Crystal record: In2PbI6 (R3)

In2PbI6 was modelled from In2PbBr6 (R3) by replacing Br by I.

The geometry is from r2SCAN (our DFT code, 500 eV cutoff) under symmetry constraints. Single-point runs followed with the hybrid HSE06 (VASP). Values from PBEsol (our DFT code) follow a separate relaxation.

Computing times, on virtual CPUs of a shared AMD EPYC server
Method | k-points | One run
r2SCAN (our DFT code) | 5×5×5 | 2.3 min on 1 CPU
PBEsol (our DFT code) | 5×5×5 | 82 s on 1 CPU
r2SCAN+rVV10 (VASP) | 5×5×5 | not given
DD-r2SCANH+SOC (our DFT code) | 3×3×3 | 3.4 min on 12 CPUs
HSE06 (VASP) | 2×2×2 | not given
One run is the wall time to compute the 9-atom cell from scratch, at fixed geometry with those k-points, plus any analysis of its bands, orbitals and charges, which differs between methods. One run of DD-r2SCANH+SOC (our DFT code) leaves out the run for its permittivity. Semilocal runs correct the energies, forces and stresses of HSE06 (VASP) for a coarse k-mesh, and a single run's time leaves them out.

Spin-orbit coupling is left out of the properties listed below, though the crystal holds I and Pb. The formation energy's elemental references include the I2 molecule. The HSE06 k-mesh is coarse, which can put its gap about 0.05 eV off.

Property | r2SCAN | HSE06 | PBEsol
Band gap (eV) | 1.33 | 1.77 | 0.92
Formation energy (eV/atom) | −0.782 | n/a | −0.692
Volume per atom (Å³) | 42.99 | n/a | 40.17
Mean static permittivity | 15.1 | n/a | n/a
Bulk modulus (GPa) | n/a | n/a | 12
Harmonic-mean electron mass (m_e) | 0.875 | 0.818 | 0.861

In r2SCAN the gap is indirect; the valence edge is mainly I p and In s; the conduction edge is mainly I p and In s. Local-orbital vdW-DF-C09 in the program SIESTA disagrees on the formation energy, giving −1.095 eV/atom.

At 0 K, r2SCAN finds no imaginary vibration at the zone centre.

The crystal is trigonal (R3). Its primitive cell in extended XYZ format, in Å:
9
Lattice="4.0422 2.3337 6.8363 -4.0422 2.3337 6.8363 0 -4.6675 6.8363" pbc="T T T"
I 0.866 2.405 8.008
I 1.649 -1.952 8.008
I -2.515 -0.452 8.008
I -1.579 2.935 11.473
I 3.332 -0.1 11.473
I -1.752 -2.835 11.473
In 0 0 16.47
In 0 0 10.35
Pb 0 0 20.441

In has 6 I at 2.92 to 3.52 Å; Pb has 6 I at 3.17 to 3.41 Å.